Relaxed structures: Ti3Pt

In Ti3Pt, one Ti atom in 24 was replaced by Ag, Cd or In. All runs used one cell of 32 atoms, in which the atoms and the lattice relaxed.

Ag substituting for Ti in Ti3Pt (Pm-3n), 1 in 24, relaxed in r2SCAN:
{"group": "I-4m2", "cell": {"a": 10.014, "c": 10.118}, "sites": [["Ag", "2d", 0, 0.5, 0.75], ["Pt", "8i", 0, 0.2475, 0.8783], ["Pt", "8i", 0, 0.2506, 0.3768], ["Ti", "2a", 0, 0, 0], ["Ti", "2b", 0, 0, 0.5], ["Ti", "2c", 0, 0.5, 0.25], ["Ti", "4e", 0, 0, 0.251], ["Ti", "4f", 0, 0.5, 0.0038], ["Ti", "16j", 0.1245, 0.2518, 0.1259], ["Ti", "16j", 0.1263, 0.2493, 0.6258]]}

Ag substituting for Ti in Ti3Pt (Pm-3n), 1 in 24, relaxed in PBEsol:
{"group": "I-4m2", "cell": {"a": 9.934, "c": 10.035}, "sites": [["Ag", "2d", 0, 0.5, 0.75], ["Pt", "8i", 0, 0.2476, 0.8782], ["Pt", "8i", 0, 0.2504, 0.3764], ["Ti", "2a", 0, 0, 0], ["Ti", "2b", 0, 0, 0.5], ["Ti", "2c", 0, 0.5, 0.25], ["Ti", "4e", 0, 0, 0.251], ["Ti", "4f", 0, 0.5, 0.0041], ["Ti", "16j", 0.1247, 0.2515, 0.126], ["Ti", "16j", 0.1261, 0.2498, 0.6256]]}

Ag substituting for Ti in Ti3Pt (Pm-3n), 1 in 24, relaxed in HSE06:
{"group": "I-4m2", "cell": {"a": 9.987, "c": 10.108}, "sites": [["Ag", "2d", 0, 0.5, 0.75], ["Pt", "8i", 0, 0.248, 0.878], ["Pt", "8i", 0, 0.2508, 0.3773], ["Ti", "2a", 0, 0, 0], ["Ti", "2b", 0, 0, 0.5], ["Ti", "2c", 0, 0.5, 0.25], ["Ti", "4e", 0, 0, 0.2508], ["Ti", "4f", 0, 0.5, 0.0049], ["Ti", "16j", 0.1242, 0.252, 0.1257], ["Ti", "16j", 0.1265, 0.2484, 0.6259]]}

Cd substituting for Ti in Ti3Pt (Pm-3n), 1 in 24, relaxed in r2SCAN:
{"group": "I-4m2", "cell": {"a": 10.018, "c": 10.162}, "sites": [["Cd", "2d", 0, 0.5, 0.75], ["Pt", "8i", 0, 0.2471, 0.879], ["Pt", "8i", 0, 0.2499, 0.3763], ["Ti", "2a", 0, 0, 0], ["Ti", "2b", 0, 0, 0.5], ["Ti", "2c", 0, 0.5, 0.25], ["Ti", "4e", 0, 0, 0.2514], ["Ti", "4f", 0, 0.5, 0.0096], ["Ti", "16j", 0.1247, 0.251, 0.1266], ["Ti", "16j", 0.1264, 0.2486, 0.6251]]}

Cd substituting for Ti in Ti3Pt (Pm-3n), 1 in 24, relaxed in PBEsol:
{"group": "I-4m2", "cell": {"a": 9.941, "c": 10.071}, "sites": [["Cd", "2d", 0, 0.5, 0.75], ["Pt", "8i", 0, 0.247, 0.8786], ["Pt", "8i", 0, 0.2499, 0.376], ["Ti", "2a", 0, 0, 0], ["Ti", "2b", 0, 0, 0.5], ["Ti", "2c", 0, 0.5, 0.25], ["Ti", "4e", 0, 0, 0.2515], ["Ti", "4f", 0, 0.5, 0.0098], ["Ti", "16j", 0.1247, 0.2508, 0.1266], ["Ti", "16j", 0.1263, 0.2489, 0.6249]]}

Cd substituting for Ti in Ti3Pt (Pm-3n), 1 in 24, relaxed in HSE06:
{"group": "I-4m2", "cell": {"a": 9.992, "c": 10.155}, "sites": [["Cd", "2d", 0, 0.5, 0.75], ["Pt", "8i", 0, 0.2478, 0.8786], ["Pt", "8i", 0, 0.2503, 0.3771], ["Ti", "2a", 0, 0, 0], ["Ti", "2b", 0, 0, 0.5], ["Ti", "2c", 0, 0.5, 0.25], ["Ti", "4e", 0, 0, 0.2515], ["Ti", "4f", 0, 0.5, 0.0107], ["Ti", "16j", 0.1242, 0.2512, 0.1264], ["Ti", "16j", 0.127, 0.2476, 0.6251]]}

In substituting for Ti in Ti3Pt (Pm-3n), 1 in 24, relaxed in r2SCAN:
{"group": "I-4m2", "cell": {"a": 10.015, "c": 10.195}, "sites": [["In", "2d", 0, 0.5, 0.75], ["Pt", "8i", 0, 0.2467, 0.8794], ["Pt", "8i", 0, 0.2494, 0.3756], ["Ti", "2a", 0, 0, 0], ["Ti", "2b", 0, 0, 0.5], ["Ti", "2c", 0, 0.5, 0.25], ["Ti", "4e", 0, 0, 0.2513], ["Ti", "4f", 0, 0.5, 0.0119], ["Ti", "16j", 0.1248, 0.2508, 0.127], ["Ti", "16j", 0.1262, 0.2485, 0.6244]]}

In substituting for Ti in Ti3Pt (Pm-3n), 1 in 24, relaxed in PBEsol:
{"group": "I-4m2", "cell": {"a": 9.941, "c": 10.097}, "sites": [["In", "2d", 0, 0.5, 0.75], ["Pt", "8i", 0, 0.2465, 0.8788], ["Pt", "8i", 0, 0.2494, 0.3755], ["Ti", "2a", 0, 0, 0], ["Ti", "2b", 0, 0, 0.5], ["Ti", "2c", 0, 0.5, 0.25], ["Ti", "4e", 0, 0, 0.2515], ["Ti", "4f", 0, 0.5, 0.0123], ["Ti", "16j", 0.1248, 0.2505, 0.127], ["Ti", "16j", 0.1262, 0.2488, 0.6242]]}

In substituting for Ti in Ti3Pt (Pm-3n), 1 in 24, relaxed in r2SCAN+SOC:
{"group": "I-4m2", "cell": {"a": 10.009, "c": 10.185}, "sites": [["In", "2d", 0, 0.5, 0.75], ["Pt", "8i", 0, 0.2467, 0.8794], ["Pt", "8i", 0, 0.2494, 0.3755], ["Ti", "2a", 0, 0, 0], ["Ti", "2b", 0, 0, 0.5], ["Ti", "2c", 0, 0.5, 0.25], ["Ti", "4e", 0, 0, 0.2513], ["Ti", "4f", 0, 0.5, 0.0119], ["Ti", "16j", 0.1249, 0.2507, 0.1269], ["Ti", "16j", 0.1261, 0.2486, 0.6244]]}

In substituting for Ti in Ti3Pt (Pm-3n), 1 in 24, relaxed in HSE06:
{"group": "I-4m2", "cell": {"a": 9.985, "c": 10.193}, "sites": [["In", "2d", 0, 0.5, 0.75], ["Pt", "8i", 0, 0.2474, 0.879], ["Pt", "8i", 0, 0.2498, 0.3765], ["Ti", "2a", 0, 0, 0], ["Ti", "2b", 0, 0, 0.5], ["Ti", "2c", 0, 0.5, 0.25], ["Ti", "4e", 0, 0, 0.252], ["Ti", "4f", 0, 0.5, 0.0127], ["Ti", "16j", 0.1243, 0.2511, 0.1269], ["Ti", "16j", 0.127, 0.2477, 0.6244]]}
